Relaxed structures from a DFT study of Zr on Sn's site in SnO2 (P42/mnm); neutral

They can include metastable forms, forms that only their symmetry keeps from distorting, and reference structures, such as a clean host or a free molecule. Many lattices were held, and may come from another functional.

A supercell with the defect (48 O, 23 Sn and 1 Zr atoms), relaxed in r2SCAN:
72
Lattice="9.5296 0 0 0 9.5296 0 0 0 9.6208" pbc="T T T"
Zr 0 0.001 0
Sn 4.765 0 0
O 1.477 1.478 0
O 6.228 1.454 0
O 3.319 3.319 0
O 8.076 3.301 0
Sn 0 4.765 0
Sn 4.765 4.765 0
O 1.454 6.228 0
O 6.21 6.211 0
O 3.302 8.076 0
O 8.052 8.052 0
O 3.84 0.926 1.603
O 8.595 0.934 1.627
Sn 2.394 2.395 1.603
Sn 7.142 2.387 1.61
O 0.926 3.84 1.603
O 5.689 3.841 1.606
O 3.841 5.689 1.606
O 8.603 5.69 1.603
Sn 2.387 7.143 1.61
Sn 7.135 7.135 1.604
O 0.934 8.595 1.627
O 5.689 8.604 1.603
Sn 0 0 3.217
Sn 4.765 0 3.208
O 1.458 1.458 3.201
O 6.211 1.465 3.211
O 3.308 3.308 3.211
O 8.065 3.318 3.211
Sn 0 4.765 3.208
Sn 4.765 4.765 3.21
O 1.464 6.212 3.211
O 6.221 6.221 3.211
O 3.318 8.065 3.211
O 8.072 8.072 3.201
O 3.833 0.921 4.811
O 8.602 0.928 4.811
Sn 2.378 2.378 4.81
Sn 7.144 2.385 4.81
O 0.92 3.833 4.81
O 5.689 3.841 4.811
O 3.841 5.689 4.81
O 8.609 5.697 4.811
Sn 2.385 7.144 4.81
Sn 7.151 7.152 4.81
O 0.928 8.602 4.81
O 5.697 8.61 4.81
Sn 0 0 6.404
Sn 4.765 0 6.413
O 1.458 1.458 6.42
O 6.211 1.465 6.41
O 3.308 3.309 6.409
O 8.065 3.318 6.41
Sn 0 4.765 6.413
Sn 4.765 4.765 6.411
O 1.464 6.211 6.41
O 6.221 6.221 6.41
O 3.318 8.065 6.41
O 8.072 8.072 6.42
O 3.84 0.926 8.018
O 8.595 0.935 7.993
Sn 2.394 2.395 8.017
Sn 7.142 2.387 8.011
O 0.926 3.84 8.018
O 5.689 3.841 8.015
O 3.841 5.689 8.015
O 8.604 5.69 8.018
Sn 2.387 7.143 8.011
Sn 7.135 7.136 8.017
O 0.934 8.596 7.994
O 5.69 8.604 8.018

A supercell with the defect (128 O, 63 Sn and 1 Zr atoms), relaxed in r2SCAN:
192
Lattice="-9.5296 -9.5296 0 9.5296 -9.5296 0 0 -9.5296 12.8278" pbc="T T T"
O -1.452 -15.76 0
Sn -0.001 -14.295 0
O -3.308 -12.838 0
O 1.458 -12.839 0
O -6.231 -10.982 0
O -1.458 -10.987 0
O 3.309 -10.987 0
Sn -4.766 -9.53 0
Sn 0 -9.53 0
Sn 4.766 -9.529 0
O -8.052 -8.052 0
O -3.309 -8.072 0
O 1.458 -8.073 0
O 6.231 -8.078 0
O -6.211 -6.211 0
O -1.458 -6.22 0
O 3.308 -6.221 0
Sn -4.765 -4.765 0
Sn 0.001 -4.764 0
Sn 4.765 -4.765 0
O -3.318 -3.319 0
O 1.452 -3.299 0
O -1.478 -1.477 0
Zr 0 0 0
O -0.933 -18.126 1.631
Sn -2.386 -16.674 1.611
Sn 2.394 -16.665 1.604
O -3.841 -15.219 1.603
O 0.925 -15.22 1.604
O -5.689 -13.37 1.603
O -0.926 -13.37 1.603
O 3.84 -13.368 1.607
Sn -7.144 -11.915 1.611
Sn -2.383 -11.912 1.603
Sn 2.383 -11.913 1.603
Sn 7.136 -11.923 1.604
O -8.597 -10.463 1.631
O -3.841 -10.456 1.603
O 0.925 -10.456 1.602
O 5.69 -10.455 1.604
O -5.69 -8.604 1.604
O -0.925 -8.604 1.602
O 3.841 -8.603 1.603
Sn -2.383 -7.147 1.603
Sn 2.383 -7.147 1.603
O -3.84 -5.691 1.607
O 0.926 -5.689 1.603
O -0.925 -3.839 1.604
Sn 0 -19.059 3.225
O -3.316 -17.596 3.213
O 1.458 -17.601 3.204
O -1.464 -15.742 3.213
O 3.309 -15.75 3.211
Sn -4.765 -14.294 3.209
Sn -0.001 -14.293 3.208
Sn 4.765 -14.294 3.208
O -8.066 -12.846 3.213
O -3.307 -12.838 3.207
O 1.457 -12.838 3.206
O 6.221 -12.839 3.211
O -6.213 -10.993 3.213
O -1.458 -10.987 3.206
O 3.307 -10.986 3.206
O 8.071 -10.987 3.204
Sn -4.764 -9.53 3.208
Sn 0 -9.53 3.204
Sn 4.764 -9.529 3.208
O -3.307 -8.073 3.206
O 1.458 -8.073 3.206
O -1.457 -6.222 3.206
O 3.307 -6.221 3.207
Sn 0.001 -4.766 3.208
O 0.926 -19.986 4.821
O -0.926 -18.132 4.822
O 3.839 -18.135 4.81
Sn -2.384 -16.675 4.814
Sn 2.38 -16.679 4.811
O -3.841 -15.219 4.813
O 0.924 -15.221 4.81
O 5.69 -15.22 4.81
O -5.689 -13.37 4.813
O -0.924 -13.367 4.811
O 3.84 -13.369 4.81
O 8.606 -13.368 4.81
Sn -7.146 -11.913 4.814
Sn -2.383 -11.912 4.81
Sn 2.383 -11.912 4.809
Sn 7.149 -11.91 4.811
O -3.838 -10.454 4.811
O 0.925 -10.456 4.806
O 5.691 -10.454 4.81
O -0.925 -8.604 4.806
O 3.838 -8.605 4.811
Sn -2.383 -7.147 4.809
Sn 2.383 -7.147 4.81
O 0.924 -5.693 4.811
O -1.457 -20.515 6.416
Sn 0 -19.059 6.422
O -3.309 -17.601 6.416
O 1.457 -17.603 6.416
O -6.223 -15.752 6.415
O 3.307 -15.752 6.413
O -1.459 -15.75 6.416
Sn -4.765 -14.294 6.415
Sn 0 -14.294 6.414
Sn 4.765 -14.294 6.412
O -8.071 -12.839 6.416
O -3.307 -12.837 6.415
O 1.459 -12.839 6.411
O 6.223 -12.837 6.413
O -6.221 -10.987 6.416
O -1.457 -10.986 6.412
O 3.309 -10.987 6.412
Sn -4.765 -9.53 6.414
Sn 0 -9.53 6.405
Sn 4.765 -9.53 6.414
O -3.309 -8.072 6.411
O 1.457 -8.073 6.412
O -1.459 -6.22 6.412
Sn 0 -4.765 6.414
O -0.923 -22.896 8.016
Sn -2.383 -21.442 8.018
Sn 2.383 -21.442 8.019
O -3.838 -19.983 8.016
O 0.925 -19.985 8.022
O -5.691 -18.135 8.017
O -0.925 -18.133 8.022
O 3.838 -18.135 8.016
Sn -7.149 -16.679 8.016
Sn -2.383 -16.676 8.019
Sn 2.383 -16.676 8.018
Sn 7.146 -16.675 8.014
O -8.606 -15.221 8.017
O -3.84 -15.22 8.018
O 0.924 -15.222 8.016
O 5.689 -15.219 8.015
O -5.69 -13.369 8.018
O -0.924 -13.368 8.017
O 3.841 -13.37 8.015
Sn -2.38 -11.91 8.016
Sn 2.384 -11.914 8.014
O -3.839 -10.454 8.018
O 0.926 -10.456 8.006
O -0.926 -8.603 8.006
Sn -0.001 -23.823 9.62
O -3.307 -22.367 9.621
O 1.457 -22.367 9.621
O -1.458 -20.516 9.622
O 3.307 -20.515 9.622
Sn -4.764 -19.06 9.62
Sn 0 -19.059 9.624
Sn 4.764 -19.058 9.62
O -8.071 -17.601 9.624
O -3.307 -17.603 9.621
O 1.458 -17.602 9.622
O 6.213 -17.596 9.615
O -1.457 -15.751 9.622
O 3.308 -15.751 9.621
O -6.221 -15.75 9.617
O 8.066 -15.742 9.615
Sn -4.765 -14.294 9.62
Sn 0.001 -14.295 9.62
Sn 4.765 -14.294 9.619
O -3.309 -12.839 9.617
O 1.464 -12.846 9.615
O -1.458 -10.987 9.624
O 3.316 -10.993 9.615
Sn 0 -9.53 9.603
O 0.925 -24.749 11.223
O -0.926 -22.9 11.225
O 3.84 -22.898 11.221
Sn -2.383 -21.442 11.225
Sn 2.383 -21.442 11.225
O -3.841 -19.986 11.225
O 0.925 -19.985 11.226
O 5.69 -19.985 11.223
O -5.69 -18.134 11.223
O -0.925 -18.133 11.226
O 3.841 -18.132 11.225
O 8.597 -18.126 11.197
Sn -7.136 -16.665 11.223
Sn -2.383 -16.676 11.225
Sn 2.383 -16.677 11.225
Sn 7.144 -16.674 11.217
O -3.84 -15.22 11.221
O 0.926 -15.219 11.225
O 5.689 -15.219 11.225
O -0.925 -13.369 11.223
O 3.841 -13.37 11.224
Sn -2.394 -11.923 11.224
Sn 2.386 -11.915 11.217
O 0.933 -10.462 11.197

A supercell with the defect (48 O, 23 Sn and 1 Zr atoms), relaxed in HSE06:
72
Lattice="9.5124 0 0 0 9.5124 0 0 0 9.5805" pbc="T T T"
Zr 0 0 0
Sn 4.756 0 0
O 1.475 1.475 0
O 6.218 1.452 0
O 3.312 3.312 0
O 8.06 3.295 0
Sn 0 4.756 0
Sn 4.756 4.756 0
O 1.452 6.218 0
O 6.201 6.201 0
O 8.038 8.038 0
O 3.295 8.06 0
O 3.834 0.924 1.596
O 8.581 0.932 1.62
Sn 2.39 2.39 1.597
Sn 7.13 2.382 1.603
O 0.924 3.835 1.597
O 5.678 3.835 1.599
O 3.835 5.678 1.599
O 8.589 5.678 1.596
Sn 2.382 7.13 1.603
Sn 7.123 7.123 1.597
O 0.932 8.581 1.62
O 5.678 8.589 1.597
Sn 0 0 3.203
Sn 4.756 0 3.194
O 1.456 1.456 3.188
O 6.202 1.462 3.197
O 3.301 3.301 3.198
O 8.05 3.311 3.197
Sn 0 4.756 3.194
Sn 4.756 4.756 3.196
O 1.462 6.202 3.197
O 6.211 6.211 3.198
O 3.311 8.05 3.197
O 8.056 8.056 3.188
O 3.827 0.918 4.79
O 8.587 0.925 4.79
Sn 2.374 2.374 4.79
Sn 7.132 2.381 4.79
O 0.918 3.827 4.79
O 5.677 3.835 4.79
O 3.835 5.677 4.79
O 8.594 5.685 4.79
Sn 2.381 7.132 4.79
Sn 7.138 7.138 4.79
O 0.925 8.587 4.79
O 5.685 8.594 4.79
Sn 0 0 6.377
Sn 4.756 0 6.386
O 1.456 1.456 6.392
O 6.202 1.462 6.383
O 3.301 3.302 6.383
O 8.05 3.311 6.383
Sn 0 4.756 6.386
Sn 4.756 4.756 6.385
O 1.462 6.202 6.383
O 6.211 6.211 6.383
O 3.311 8.05 6.383
O 8.056 8.056 6.392
O 3.834 0.924 7.984
O 8.58 0.932 7.96
Sn 2.39 2.39 7.984
Sn 7.13 2.382 7.977
O 0.924 3.834 7.984
O 5.678 3.835 7.982
O 3.835 5.678 7.982
O 8.589 5.678 7.984
Sn 2.382 7.13 7.977
Sn 7.123 7.123 7.984
O 0.932 8.581 7.961
O 5.678 8.589 7.984

A supercell with the defect (48 O, 23 Sn and 1 Zr atoms), relaxed in PBEsol:
72
Lattice="9.5435 0 0 0 9.5435 0 0 0 9.6478" pbc="T T T"
Zr 0 0 0
Sn 4.772 0 0
O 1.477 1.477 0
O 6.239 1.458 0
O 3.322 3.322 0
O 8.086 3.305 0
Sn 0 4.772 0
Sn 4.772 4.772 0
O 1.458 6.239 0
O 6.222 6.222 0
O 3.305 8.086 0
O 8.067 8.067 0
O 3.846 0.925 1.607
O 8.612 0.931 1.622
Sn 2.397 2.397 1.606
Sn 7.155 2.389 1.614
O 0.924 3.846 1.608
O 5.696 3.848 1.61
O 3.848 5.696 1.61
O 8.619 5.697 1.607
Sn 7.147 7.147 1.606
Sn 2.389 7.155 1.614
O 0.931 8.612 1.623
O 5.697 8.619 1.608
Sn 0 0 3.224
Sn 4.772 0 3.217
O 1.461 1.461 3.209
O 6.223 1.468 3.219
O 3.311 3.31 3.22
O 8.076 3.32 3.219
Sn 0 4.772 3.217
Sn 4.772 4.772 3.218
O 1.468 6.223 3.219
O 6.233 6.233 3.22
O 3.32 8.076 3.219
O 8.083 8.082 3.209
O 3.84 0.919 4.824
O 8.616 0.927 4.824
Sn 2.381 2.381 4.824
Sn 7.155 2.388 4.824
O 0.919 3.84 4.824
O 5.695 3.848 4.824
O 3.848 5.695 4.824
O 8.624 5.704 4.824
Sn 2.388 7.155 4.824
Sn 7.162 7.162 4.824
O 0.927 8.616 4.824
O 5.704 8.624 4.824
Sn 0 0 6.424
Sn 4.772 0 6.431
O 1.461 1.461 6.439
O 6.223 1.468 6.428
O 3.31 3.311 6.428
O 8.076 3.32 6.428
Sn 0 4.772 6.431
Sn 4.772 4.772 6.43
O 1.468 6.223 6.428
O 6.233 6.233 6.428
O 3.32 8.076 6.428
O 8.082 8.083 6.439
O 3.846 0.924 8.04
O 8.612 0.931 8.025
Sn 2.397 2.397 8.042
Sn 7.155 2.389 8.034
O 0.925 3.846 8.04
O 5.696 3.848 8.038
O 3.848 5.696 8.038
O 8.619 5.697 8.04
Sn 7.147 7.147 8.042
Sn 2.389 7.155 8.034
O 0.931 8.612 8.026
O 5.697 8.619 8.04
